Computed properties of Pt2Ni4Al3Ge3 (I4/mmm)

Pt2Ni4Al3Ge3 was modelled from TaNi2Al3 (P4/mmm) by replacing 50% of the Al by Ge in an ordered pattern, then replacing Ta by Pt.

How was it computed?
Structure relaxed by r2SCAN in our DFT code. Relaxed separately: the hybrid HSE06 (our DFT code), PBEsol (our DFT code) and the machine-learned potential SevenNet-l3i5.

Computing times, on virtual CPUs of a shared AMD EPYC server
Method | k-points | One run
r2SCAN (our DFT code) | 8×8×8 | 94 s on 1 CPU
PBEsol (our DFT code) | 8×8×8 | 50 s on 1 CPU
r2SCAN+rVV10 (our DFT code) | 8×8×8 | 1.8 min on 4 CPUs
MS-B86bl (VASP) | 8×8×8 | not given
HSE06 (our DFT code) | 8×8×8 | 64 s on 16 CPUs
SevenNet-l3i5 | n/a | under 1 s on 1 CPU
PBEsol+DMFT (w2dynamics) | 8×8×8 | not given
One run is the wall time to compute the 12-atom cell from scratch, at fixed geometry with those k-points, plus any analysis of its bands, orbitals and charges, which differs between methods. DMFT's k-points and times are for primitive cells, which can have fewer atoms, and one run covers its bands and all the iterations of its loop.

A machine-learned potential finds that this structure, once disturbed, distorts and gains at least 14 meV per atom. The properties listed below are for a state with no moment on Ni. HSE06 tends to make a metal's bands too wide and its moments too large, so a GGA is often nearer to measurement. The density of states is a broadened average over interpolated bands, and can be 20% or more from the value at the Fermi level itself.

Where are the atoms?
The crystal is tetragonal (I4/mmm). Its primitive cell in POSCAR format:
Pt2Ni4Al3Ge3
1.0
-2.866 2.866 0
-2.866 -2.866 0
2.866 0 9.4791
Ge Al Ni Pt
3 3 4 2
Direct
0.25 0.75 0.5
0.6004 0.1004 0.2008
0.8996 0.3996 0.7992
0.75 0.25 0.5
0.0904 0.5904 0.1808
0.4096 0.9096 0.8192
0.1741 0.1741 0.3481
0.6741 0.6741 0.3481
0.3259 0.3259 0.6519
0.8259 0.8259 0.6519
0 0 0
0.5 0.5 0

What does the calculation predict?
Property | r2SCAN | HSE06 | PBEsol | SevenNet-l3i5
Formation energy (eV/atom) | −0.373 | −0.488 | −0.438 | −0.471
Volume per atom (Å³) | 12.98 | 12.93 | 12.93 | 13.29
Density of states within 0.4 eV of E_F (states/eV per atom) | 0.37 | 0.26 | 0.39 | n/a
Highest phonon at Γ (cm⁻¹) | 317 | n/a | 315 | 321

It has no band gap in r2SCAN. It has none in HSE06 either. Dynamical mean-field theory (PBEsol+DMFT in w2dynamics; U = 8.5 eV and J = 0.93 eV on Ni d) describes the paramagnet at 600 K. Such results depend on U and J. The paramagnet is a Fermi liquid. It has a mass enhancement of 1.1 and no large unscreened d moment.

What is known of its stability?
At 0 K, r2SCAN finds it unstable, with imaginary vibration at the zone centre (down to 64i cm⁻¹).